Relaxed structures: Dy2BiO2

Hydrostatic pressure was applied to Dy2BiO2. The atoms and the lattice relaxed at each pressure.

Dy2BiO2 (I4/mmm), spin-polarized, relaxed in PBEsol (VASP):
{"group": "I4/mmm", "cell": {"a": 3.839, "c": 13.424}, "sites": [["Bi", "2a", 0, 0, 0], ["Dy", "4e", 0, 0, 0.3317], ["O", "4d", 0, 0.5, 0.25]]}

Dy2BiO2 (I4/mmm), at 2.5 GPa, spin-polarized, relaxed in PBEsol (VASP):
{"group": "I4/mmm", "cell": {"a": 3.807, "c": 13.118}, "sites": [["Bi", "2a", 0, 0, 0], ["Dy", "4e", 0, 0, 0.334], ["O", "4d", 0, 0.5, 0.25]]}

Dy2BiO2 (I4/mmm), at 5 GPa, spin-polarized, relaxed in PBEsol (VASP):
{"group": "I4/mmm", "cell": {"a": 3.779, "c": 12.885}, "sites": [["Bi", "2a", 0, 0, 0], ["Dy", "4e", 0, 0, 0.3359], ["O", "4d", 0, 0.5, 0.25]]}

Dy2BiO2 (I4/mmm), at 10 GPa, spin-polarized, relaxed in PBEsol (VASP):
{"group": "I4/mmm", "cell": {"a": 3.734, "c": 12.506}, "sites": [["Bi", "2a", 0, 0, 0], ["Dy", "4e", 0, 0, 0.3388], ["O", "4d", 0, 0.5, 0.25]]}
